Relaxed structures: HfZrTi2O8

The amount of Al in HfZrTi2O8 was varied, by putting it in place of one Ti atom (site 2 of 2) in cells of 36 and 24 atoms. In each cell the atoms and the lattice relaxed.

HfZrTi2O8 (Imm2), relaxed in r2SCAN (VASP):
{"group": "Imm2", "cell": {"a": 6.675, "b": 6.693, "c": 6.199}, "sites": [["Hf", "2b", 0, 0.5, 0.7504], ["O", "4c", 0.1932, 0, 0.2346], ["O", "4c", 0.1973, 0, 0.7649], ["O", "4d", 0, 0.3043, 0.0114], ["O", "4d", 0, 0.309, 0.4874], ["Ti", "2a", 0, 0, 0.0012], ["Ti", "2b", 0, 0.5, 0.2511], ["Zr", "2a", 0, 0, 0.5007]]}

Al substituting for Ti (site 2 of 2) in HfZrTi2O8 (Imm2), 16.7% Al, relaxed in r2SCAN (VASP):
36
Lattice="-6.6663 0 0 0 -6.6631 0 3.3332 3.3316 9.2798" pbc="T T T"
Zr -3.333 -3.332 0.029
Ti 0 0 0.014
O 0 -4.638 0.112
O 0 -2.026 0.112
O -5.372 0 1.451
Hf -3.333 0 1.548
O -1.295 0 1.451
O -4.666 -3.332 1.637
O -2.001 -3.332 1.637
Al 0 -3.332 1.569
O 0 -4.604 2.974
O 0 -2.059 2.974
Ti -3.333 -3.332 3.067
Zr 0 0 3.096
O -3.333 -5.354 3.165
O -3.333 -1.309 3.165
O -4.622 -3.332 4.546
O -2.045 -3.332 4.546
Hf 0 -3.332 4.571
Ti -3.333 0 4.678
O -1.323 0 4.733
O 1.323 0 4.733
O -3.333 -1.269 6.127
O -3.333 1.269 6.127
Zr -3.333 -3.332 6.176
O 0 -2.022 6.243
Ti 0 0 6.206
O 0 2.022 6.243
O -1.291 0 7.641
O 1.291 0 7.641
Ti 0 -3.332 7.714
O -2.011 -3.332 7.822
O 2.011 -3.332 7.822
Hf -3.333 0 7.801
O 0 -2.06 9.195
O 0 2.06 9.195

Al substituting for Ti (site 2 of 2) in HfZrTi2O8 (Imm2), 16.7% Al, relaxed in PBEsol (VASP):
36
Lattice="-6.6557 0 0 0 -6.6504 0 3.3278 3.3252 9.239" pbc="T T T"
Zr -3.328 -3.325 0.028
Ti 0 0 0.011
O 0 -4.636 0.108
O 0 -2.015 0.108
O -5.364 0 1.444
O -1.291 0 1.444
Hf -3.328 0 1.543
O -4.655 -3.325 1.631
O -2.001 -3.325 1.631
Al 0 -3.325 1.559
O 0 -4.6 2.964
O 0 -2.051 2.964
Ti -3.328 -3.325 3.051
Zr 0 0 3.085
O -3.328 -5.343 3.156
O -3.328 -1.308 3.156
O -4.613 -3.325 4.526
O -2.043 -3.325 4.526
Hf 0 -3.325 4.558
Ti -3.328 0 4.652
O -1.322 0 4.715
O 1.322 0 4.715
Zr -3.328 -3.325 6.15
O -3.328 -1.268 6.096
O -3.328 1.268 6.096
O 0 -2.016 6.221
Ti 0 0 6.175
O 0 2.016 6.221
O -1.288 0 7.605
O 1.288 0 7.605
Ti 0 -3.325 7.678
O -2.007 -3.325 7.788
O 2.007 -3.325 7.788
Hf -3.328 0 7.764
O 0 -2.055 9.151
O 0 2.055 9.151

Al substituting for Ti (site 2 of 2) in HfZrTi2O8 (Imm2), 25% Al, spin-polarized, relaxed in r2SCAN (VASP):
24
Lattice="0 0 6.1804 -6.6609 0 0 0 -6.6552 0" pbc="T T T"
Zr -3.33 -3.328 0.01
Ti 0 0 0.02
O 0 -4.631 0.101
O 0 -2.024 0.101
O -5.367 0 1.45
Hf -3.33 0 1.55
O -1.294 0 1.45
O -4.667 -3.328 1.632
O -1.994 -3.328 1.632
Al 0 -3.328 1.572
O 0 -4.598 2.986
O 0 -2.058 2.986
Ti -3.33 -3.328 3.068
Zr 0 0 3.096
O -3.33 -5.348 3.16
O -3.33 -1.307 3.16
O -4.618 -3.328 4.541
O -2.043 -3.328 4.541
Hf 0 -3.328 4.619
Ti -3.33 0 4.646
O -5.337 0 4.731
O -1.324 0 4.731
O -3.33 -5.387 6.102
O -3.33 -1.268 6.102

Al substituting for Ti (site 2 of 2) in HfZrTi2O8 (Imm2), 25% Al, spin-polarized, relaxed in PBEsol (VASP):
24
Lattice="0 0 6.1557 -6.6516 0 0 0 -6.6401 0" pbc="T T T"
Zr -3.326 -3.32 0.005
Ti 0 0 0.02
O 0 -4.631 0.096
O 0 -2.009 0.096
O -5.36 0 1.448
O -1.292 0 1.448
Hf -3.326 0 1.544
O -4.654 -3.32 1.627
O -1.997 -3.32 1.627
Al 0 -3.32 1.56
O 0 -4.591 2.976
Ti -3.326 -3.32 3.044
O 0 -2.049 2.976
Zr 0 0 3.089
O -3.326 -5.334 3.153
O -3.326 -1.306 3.153
O -4.611 -3.32 4.52
O -2.041 -3.32 4.52
Hf 0 -3.32 4.614
Ti -3.326 0 4.623
O -5.326 0 4.712
O -1.325 0 4.712
O -3.326 -5.374 6.074
O -3.326 -1.266 6.074
